Relaxed structures: Ba2HfTiSe6

A uniaxial stress strained Ba2HfTiSe6 along [0001]. Positive strain is tensile. The atoms and the rest of the lattice relaxed, so that the only stress is the imposed one.

Ba2HfTiSe6 (P-3m1), +1% uniaxial strain along [0001], relaxed in PBEsol (VASP):
{"group": "P-3m1", "cell": {"a": 7.006, "c": 6.15}, "sites": [["Ba", "2d", "1/3", "2/3", 0.7414], ["Hf", "1a", 0, 0, 0], ["Se", "6i", 0.1727, 0.3455, 0.2588], ["Ti", "1b", 0, 0, 0.5]]}

Ba2HfTiSe6 (P-3m1), +2% uniaxial strain along [0001], relaxed in PBEsol (VASP):
{"group": "P-3m1", "cell": {"a": 6.997, "c": 6.211}, "sites": [["Ba", "2d", "1/3", "2/3", 0.7375], ["Hf", "1a", 0, 0, 0], ["Se", "6i", 0.1724, 0.3448, 0.2588], ["Ti", "1b", 0, 0, 0.5]]}

Ba2HfTiSe6 (P-3m1), +3% uniaxial strain along [0001], relaxed in PBEsol (VASP):
{"group": "P-3m1", "cell": {"a": 6.989, "c": 6.272}, "sites": [["Ba", "2d", "1/3", "2/3", 0.7322], ["Hf", "1a", 0, 0, 0], ["Se", "6i", 0.172, 0.344, 0.2588], ["Ti", "1b", 0, 0, 0.5]]}

Ba2HfTiSe6 (P-3m1), +3% uniaxial strain along [0001], other dimensions held, relaxed in PBEsol (VASP):
{"group": "P-3m1", "cell": {"a": 7.016, "c": 6.272}, "sites": [["Ba", "2d", "1/3", "2/3", 0.7309], ["Hf", "1a", 0, 0, 0], ["Se", "6i", 0.1715, 0.343, 0.2588], ["Ti", "1b", 0, 0, 0.5]]}
